Relaxed structures: In2SeS

In In2SeS, every In atom was replaced by Al or Ga. Each began in the structure of In2SeS, and the atoms and the lattice relaxed within its symmetry.

In2SeS (P3m1), relaxed in r2SCAN+D3(BJ) (VASP):
{"group": "P3m1", "cell": {"a": 3.945, "c": 33.282}, "sites": [["In", "1a", 0, 0, 0.3318], ["In", "1a", 0, 0, 0.4155], ["In", "1a", 0, 0, 0.8398], ["In", "1a", 0, 0, 0.9236], ["In", "1c", "2/3", "1/3", 0.0815], ["In", "1c", "2/3", "1/3", 0.1655], ["In", "1c", "2/3", "1/3", 0.5821], ["In", "1c", "2/3", "1/3", 0.6656], ["S", "1a", 0, 0, 0.0479], ["S", "1a", 0, 0, 0.1993], ["S", "1c", "2/3", "1/3", 0.4493], ["S", "1c", "2/3", "1/3", 0.9573], ["Se", "1a", 0, 0, 0.5429], ["Se", "1a", 0, 0, 0.705], ["Se", "1c", "2/3", "1/3", 0.2925], ["Se", "1c", "2/3", "1/3", 0.8005]]}

In2SeS (P3m1), relaxed in PBE+D3(BJ) (GPAW):
{"group": "P3m1", "cell": {"a": 3.945, "c": 32.818}, "sites": [["In", "1a", 0, 0, 0.3314], ["In", "1a", 0, 0, 0.4162], ["In", "1a", 0, 0, 0.839], ["In", "1a", 0, 0, 0.9239], ["In", "1c", "2/3", "1/3", 0.081], ["In", "1c", "2/3", "1/3", 0.1661], ["In", "1c", "2/3", "1/3", 0.5816], ["In", "1c", "2/3", "1/3", 0.6662], ["S", "1a", 0, 0, 0.0464], ["S", "1a", 0, 0, 0.2009], ["S", "1c", "2/3", "1/3", 0.4511], ["S", "1c", "2/3", "1/3", 0.9586], ["Se", "1a", 0, 0, 0.5412], ["Se", "1a", 0, 0, 0.7068], ["Se", "1c", "2/3", "1/3", 0.291], ["Se", "1c", "2/3", "1/3", 0.7985]]}

Al2SeS (P3m1), relaxed in r2SCAN+D3(BJ) (VASP):
{"group": "P3m1", "cell": {"a": 3.646, "c": 32.276}, "sites": [["Al", "1a", 0, 0, 0.3338], ["Al", "1a", 0, 0, 0.4136], ["Al", "1a", 0, 0, 0.8419], ["Al", "1a", 0, 0, 0.9217], ["Al", "1c", "2/3", "1/3", 0.0837], ["Al", "1c", "2/3", "1/3", 0.1635], ["Al", "1c", "2/3", "1/3", 0.584], ["Al", "1c", "2/3", "1/3", 0.6637], ["S", "1a", 0, 0, 0.0528], ["S", "1a", 0, 0, 0.1945], ["S", "1c", "2/3", "1/3", 0.4445], ["S", "1c", "2/3", "1/3", 0.9526], ["Se", "1a", 0, 0, 0.5473], ["Se", "1a", 0, 0, 0.7004], ["Se", "1c", "2/3", "1/3", 0.2971], ["Se", "1c", "2/3", "1/3", 0.8052]]}

Ga2SeS (P3m1), relaxed in r2SCAN+D3(BJ) (VASP):
{"group": "P3m1", "cell": {"a": 3.665, "c": 31.59}, "sites": [["Ga", "1a", 0, 0, 0.3358], ["Ga", "1a", 0, 0, 0.4128], ["Ga", "1a", 0, 0, 0.8424], ["Ga", "1a", 0, 0, 0.9194], ["Ga", "1c", "2/3", "1/3", 0.0851], ["Ga", "1c", "2/3", "1/3", 0.1622], ["Ga", "1c", "2/3", "1/3", 0.5853], ["Ga", "1c", "2/3", "1/3", 0.6621], ["S", "1a", 0, 0, 0.0526], ["S", "1a", 0, 0, 0.1948], ["S", "1c", "2/3", "1/3", 0.4454], ["S", "1c", "2/3", "1/3", 0.952], ["Se", "1a", 0, 0, 0.5475], ["Se", "1a", 0, 0, 0.7], ["Se", "1c", "2/3", "1/3", 0.298], ["Se", "1c", "2/3", "1/3", 0.8046]]}
